Relaxed structures: Ba2MgAu3Ge4

In Ba2MgAu3Ge4, one Ge atom in 16 (site 1 of 3) was replaced by Si, Ga or Bi. All runs used one cell of 40 atoms, in which the atoms and the lattice relaxed.

Ba2MgAu3Ge4 (P-4m2), relaxed in r2SCAN:
{"group": "P-4m2", "cell": {"a": 4.574, "c": 11.025}, "sites": [["Au", "1b", 0.5, 0.5, 0], ["Au", "2g", 0, 0.5, 0.6221], ["Ba", "2g", 0, 0.5, 0.2553], ["Ge", "1c", 0.5, 0.5, 0.5], ["Ge", "1d", 0, 0, 0.5], ["Ge", "2g", 0, 0.5, 0.8625], ["Mg", "1a", 0, 0, 0]]}

Ba2MgAu3Ge4 (P-4m2), relaxed in PBEsol:
{"group": "P-4m2", "cell": {"a": 4.526, "c": 10.938}, "sites": [["Au", "1b", 0.5, 0.5, 0], ["Au", "2g", 0, 0.5, 0.6233], ["Ba", "2g", 0, 0.5, 0.2556], ["Ge", "1c", 0.5, 0.5, 0.5], ["Ge", "1d", 0, 0, 0.5], ["Ge", "2g", 0, 0.5, 0.8613], ["Mg", "1a", 0, 0, 0]]}

Ba2MgAu3Ge4 (P-4m2), relaxed in HSE06:
{"group": "P-4m2", "cell": {"a": 4.562, "c": 11.083}, "sites": [["Au", "1b", 0.5, 0.5, 0], ["Au", "2g", 0, 0.5, 0.6235], ["Ba", "2g", 0, 0.5, 0.2549], ["Ge", "1c", 0.5, 0.5, 0.5], ["Ge", "1d", 0, 0, 0.5], ["Ge", "2g", 0, 0.5, 0.8619], ["Mg", "1a", 0, 0, 0]]}

Si substituting for Ge (site 1 of 3) in Ba2MgAu3Ge4 (P-4m2), 1 in 16, relaxed in r2SCAN:
{"group": "I-4m2", "cell": {"a": 9.139, "c": 22.025}, "sites": [["Au", "2a", 0, 0, 0], ["Au", "2b", 0, 0, 0.5], ["Au", "4f", 0, 0.5, 0.5], ["Au", "8i", 0, 0.2499, 0.6886], ["Au", "8i", 0, 0.2584, 0.1911], ["Ba", "8i", 0, 0.2487, 0.8719], ["Ba", "8i", 0, 0.2491, 0.3725], ["Ge", "2d", 0, 0.5, 0.75], ["Ge", "4e", 0, 0, 0.2493], ["Ge", "8h", 0.2493, 0.2507, 0.75], ["Ge", "8i", 0, 0.2508, 0.0694], ["Ge", "8i", 0, 0.2508, 0.5685], ["Mg", "8g", 0.249, 0.249, 0], ["Si", "2c", 0, 0.5, 0.25]]}

Si substituting for Ge (site 1 of 3) in Ba2MgAu3Ge4 (P-4m2), 1 in 16, relaxed in PBEsol:
{"group": "I-4m2", "cell": {"a": 9.044, "c": 21.842}, "sites": [["Au", "2a", 0, 0, 0], ["Au", "2b", 0, 0, 0.5], ["Au", "4f", 0, 0.5, 0.0001], ["Au", "8i", 0, 0.2498, 0.688], ["Au", "8i", 0, 0.2579, 0.1903], ["Ba", "8i", 0, 0.2488, 0.8717], ["Ba", "8i", 0, 0.2491, 0.3722], ["Ge", "2d", 0, 0.5, 0.75], ["Ge", "4e", 0, 0, 0.2493], ["Ge", "8h", 0.2493, 0.2507, 0.75], ["Ge", "8i", 0, 0.2507, 0.0701], ["Ge", "8i", 0, 0.2507, 0.5691], ["Mg", "8g", 0.2489, 0.2489, 0], ["Si", "2c", 0, 0.5, 0.25]]}

Si substituting for Ge (site 1 of 3) in Ba2MgAu3Ge4 (P-4m2), 1 in 16, relaxed in HSE06:
{"group": "I-4m2", "cell": {"a": 9.115, "c": 22.128}, "sites": [["Au", "2a", 0, 0, 0], ["Au", "2b", 0, 0, 0.5], ["Au", "4f", 0, 0.5, 0], ["Au", "8i", 0, 0.2499, 0.6879], ["Au", "8i", 0, 0.2579, 0.1903], ["Ba", "8i", 0, 0.2487, 0.8721], ["Ba", "8i", 0, 0.2493, 0.3726], ["Ge", "2d", 0, 0.5, 0.75], ["Ge", "4e", 0, 0, 0.2494], ["Ge", "8h", 0.2494, 0.2506, 0.75], ["Ge", "8i", 0, 0.2507, 0.5689], ["Ge", "8i", 0, 0.2508, 0.0698], ["Mg", "8g", 0.249, 0.249, 0], ["Si", "2c", 0, 0.5, 0.25]]}

Ga substituting for Ge (site 1 of 3) in Ba2MgAu3Ge4 (P-4m2), 1 in 16, relaxed in r2SCAN:
{"group": "I-4m2", "cell": {"a": 9.14, "c": 22.082}, "sites": [["Au", "2a", 0, 0, 0], ["Au", "2b", 0, 0, 0.5], ["Au", "4f", 0, 0.5, 0.5006], ["Au", "8i", 0, 0.2494, 0.6894], ["Au", "8i", 0, 0.2514, 0.1881], ["Ba", "8i", 0, 0.2488, 0.3731], ["Ba", "8i", 0, 0.2499, 0.872], ["Ga", "2c", 0, 0.5, 0.25], ["Ge", "2d", 0, 0.5, 0.75], ["Ge", "4e", 0, 0, 0.2499], ["Ge", "8h", 0.2476, 0.2524, 0.25], ["Ge", "8i", 0, 0.2505, 0.569], ["Ge", "8i", 0, 0.2509, 0.0684], ["Mg", "8g", 0.25, 0.25, 0]]}

Ga substituting for Ge (site 1 of 3) in Ba2MgAu3Ge4 (P-4m2), 1 in 16, relaxed in PBEsol:
{"group": "I-4m2", "cell": {"a": 9.046, "c": 21.896}, "sites": [["Au", "2a", 0, 0, 0], ["Au", "2b", 0, 0, 0.5], ["Au", "4f", 0, 0.5, 0.5005], ["Au", "8i", 0, 0.2495, 0.6887], ["Au", "8i", 0, 0.2508, 0.1876], ["Ba", "8i", 0, 0.2491, 0.3728], ["Ba", "8i", 0, 0.2499, 0.872], ["Ga", "2c", 0, 0.5, 0.25], ["Ge", "2d", 0, 0.5, 0.75], ["Ge", "4e", 0, 0, 0.2498], ["Ge", "8h", 0.2481, 0.2519, 0.25], ["Ge", "8i", 0, 0.2503, 0.5696], ["Ge", "8i", 0, 0.2509, 0.069], ["Mg", "8g", 0.2499, 0.2499, 0.5]]}

Ga substituting for Ge (site 1 of 3) in Ba2MgAu3Ge4 (P-4m2), 1 in 16, relaxed in HSE06:
{"group": "I-4m2", "cell": {"a": 9.12, "c": 22.187}, "sites": [["Au", "2a", 0, 0, 0], ["Au", "2b", 0, 0, 0.5], ["Au", "4f", 0, 0.5, 0.5006], ["Au", "8i", 0, 0.2494, 0.6886], ["Au", "8i", 0, 0.2505, 0.1873], ["Ba", "8i", 0, 0.2486, 0.3735], ["Ba", "8i", 0, 0.2499, 0.8723], ["Ga", "2c", 0, 0.5, 0.25], ["Ge", "2d", 0, 0.5, 0.75], ["Ge", "4e", 0, 0, 0.25], ["Ge", "8h", 0.2477, 0.2523, 0.25], ["Ge", "8i", 0, 0.2507, 0.5692], ["Ge", "8i", 0, 0.2511, 0.0687], ["Mg", "8g", 0.25, 0.25, 0]]}

Bi substituting for Ge (site 1 of 3) in Ba2MgAu3Ge4 (P-4m2), 1 in 16, relaxed in r2SCAN:
{"group": "I-4m2", "cell": {"a": 9.193, "c": 22.201}, "sites": [["Au", "2a", 0, 0, 0], ["Au", "2b", 0, 0, 0.5], ["Au", "4f", 0, 0.5, 0.0004], ["Au", "8i", 0, 0.2319, 0.1846], ["Au", "8i", 0, 0.251, 0.6882], ["Ba", "8i", 0, 0.2479, 0.3738], ["Ba", "8i", 0, 0.253, 0.8736], ["Bi", "2c", 0, 0.5, 0.25], ["Ge", "2d", 0, 0.5, 0.75], ["Ge", "4e", 0, 0, 0.252], ["Ge", "8h", 0.2472, 0.2528, 0.75], ["Ge", "8i", 0, 0.2483, 0.0674], ["Ge", "8i", 0, 0.2495, 0.5681], ["Mg", "8g", 0.2496, 0.2496, 0.5]]}

Bi substituting for Ge (site 1 of 3) in Ba2MgAu3Ge4 (P-4m2), 1 in 16, relaxed in PBEsol:
{"group": "I-4m2", "cell": {"a": 9.097, "c": 22.016}, "sites": [["Au", "2a", 0, 0, 0], ["Au", "2b", 0, 0, 0.5], ["Au", "4f", 0, 0.5, 0.0004], ["Au", "8i", 0, 0.2324, 0.1845], ["Au", "8i", 0, 0.2512, 0.6875], ["Ba", "8i", 0, 0.248, 0.3737], ["Ba", "8i", 0, 0.2527, 0.8735], ["Bi", "2c", 0, 0.5, 0.25], ["Ge", "2d", 0, 0.5, 0.75], ["Ge", "4e", 0, 0, 0.2524], ["Ge", "8h", 0.2473, 0.2527, 0.75], ["Ge", "8i", 0, 0.2484, 0.0678], ["Ge", "8i", 0, 0.2498, 0.5687], ["Mg", "8g", 0.2493, 0.2493, 0.5]]}

Bi substituting for Ge (site 1 of 3) in Ba2MgAu3Ge4 (P-4m2), 1 in 16, relaxed in HSE06:
{"group": "I-4m2", "cell": {"a": 9.162, "c": 22.341}, "sites": [["Au", "2a", 0, 0, 0], ["Au", "2b", 0, 0, 0.5], ["Au", "4f", 0, 0.5, 0.0004], ["Au", "8i", 0, 0.2328, 0.1842], ["Au", "8i", 0, 0.251, 0.6872], ["Ba", "8i", 0, 0.2484, 0.374], ["Ba", "8i", 0, 0.2529, 0.8739], ["Bi", "2c", 0, 0.5, 0.25], ["Ge", "2d", 0, 0.5, 0.75], ["Ge", "4e", 0, 0, 0.252], ["Ge", "8h", 0.2466, 0.2534, 0.75], ["Ge", "8i", 0, 0.2481, 0.0678], ["Ge", "8i", 0, 0.2495, 0.5684], ["Mg", "8g", 0.2496, 0.2496, 0.5]]}
